Relaxed structures: CuGaO2

A uniaxial stress strained CuGaO2 along [0001]. Positive strain is tensile. The atoms and the rest of the lattice relaxed, so that the only stress is the imposed one.

CuGaO2 (R-3m), relaxed in LDA (our DFT code):
{"group": "R-3m", "cell": {"a": 2.936, "c": 16.923}, "sites": [["Cu", "3a", 0, 0, 0], ["Ga", "3b", 0, 0, 0.5], ["O", "6c", 0, 0, 0.1074]]}

CuGaO2 (R-3m), -0.8% uniaxial strain along [0001], relaxed in r2SCAN (our DFT code):
{"group": "R-3m", "cell": {"a": 2.973, "c": 17.011}, "sites": [["Cu", "3a", 0, 0, 0], ["Ga", "3b", 0, 0, 0.5], ["O", "6c", 0, 0, 0.1081]]}

CuGaO2 (R-3m), -0.8% uniaxial strain along [0001], relaxed in PBEsol (VASP):
{"group": "R-3m", "cell": {"a": 2.982, "c": 17.006}, "sites": [["Cu", "3a", 0, 0, 0], ["Ga", "3b", 0, 0, 0.5], ["O", "6c", 0, 0, 0.1079]]}

CuGaO2 (R-3m), -0.8% uniaxial strain along [0001], relaxed in LDA (our DFT code):
{"group": "R-3m", "cell": {"a": 2.944, "c": 16.787}, "sites": [["Cu", "3a", 0, 0, 0], ["Ga", "3b", 0, 0, 0.5], ["O", "6c", 0, 0, 0.1076]]}

CuGaO2 (R-3m), +0.8% uniaxial strain along [0001], relaxed in r2SCAN (our DFT code):
{"group": "R-3m", "cell": {"a": 2.959, "c": 17.286}, "sites": [["Cu", "3a", 0, 0, 0], ["Ga", "3b", 0, 0, 0.5], ["O", "6c", 0, 0, 0.1077]]}

CuGaO2 (R-3m), +0.8% uniaxial strain along [0001], relaxed in PBEsol (VASP):
{"group": "R-3m", "cell": {"a": 2.966, "c": 17.28}, "sites": [["Cu", "3a", 0, 0, 0], ["Ga", "3b", 0, 0, 0.5], ["O", "6c", 0, 0, 0.1074]]}

CuGaO2 (R-3m), +0.8% uniaxial strain along [0001], relaxed in LDA (our DFT code):
{"group": "R-3m", "cell": {"a": 2.928, "c": 17.058}, "sites": [["Cu", "3a", 0, 0, 0], ["Ga", "3b", 0, 0, 0.5], ["O", "6c", 0, 0, 0.1071]]}

CuGaO2 (R-3m), +1.6% uniaxial strain along [0001], relaxed in r2SCAN (our DFT code):
{"group": "R-3m", "cell": {"a": 2.953, "c": 17.423}, "sites": [["Cu", "3a", 0, 0, 0], ["Ga", "3b", 0, 0, 0.5], ["O", "6c", 0, 0, 0.1076]]}

CuGaO2 (R-3m), +1.6% uniaxial strain along [0001], relaxed in PBEsol (VASP):
{"group": "R-3m", "cell": {"a": 2.959, "c": 17.417}, "sites": [["Cu", "3a", 0, 0, 0], ["Ga", "3b", 0, 0, 0.5], ["O", "6c", 0, 0, 0.1072]]}

CuGaO2 (R-3m), +1.6% uniaxial strain along [0001], relaxed in LDA (our DFT code):
{"group": "R-3m", "cell": {"a": 2.921, "c": 17.193}, "sites": [["Cu", "3a", 0, 0, 0], ["Ga", "3b", 0, 0, 0.5], ["O", "6c", 0, 0, 0.107]]}

CuGaO2 (R-3m), +1.6% uniaxial strain along [0001], other dimensions held, relaxed in r2SCAN (our DFT code):
{"group": "R-3m", "cell": {"a": 2.966, "c": 17.423}, "sites": [["Cu", "3a", 0, 0, 0], ["Ga", "3b", 0, 0, 0.5], ["O", "6c", 0, 0, 0.1077]]}

CuGaO2 (R-3m), +1.6% uniaxial strain along [0001], other dimensions held, relaxed in PBEsol (VASP):
{"group": "R-3m", "cell": {"a": 2.974, "c": 17.417}, "sites": [["Cu", "3a", 0, 0, 0], ["Ga", "3b", 0, 0, 0.5], ["O", "6c", 0, 0, 0.1074]]}

CuGaO2 (R-3m), +1.6% uniaxial strain along [0001], other dimensions held, relaxed in LDA (our DFT code):
{"group": "R-3m", "cell": {"a": 2.936, "c": 17.193}, "sites": [["Cu", "3a", 0, 0, 0], ["Ga", "3b", 0, 0, 0.5], ["O", "6c", 0, 0, 0.1071]]}
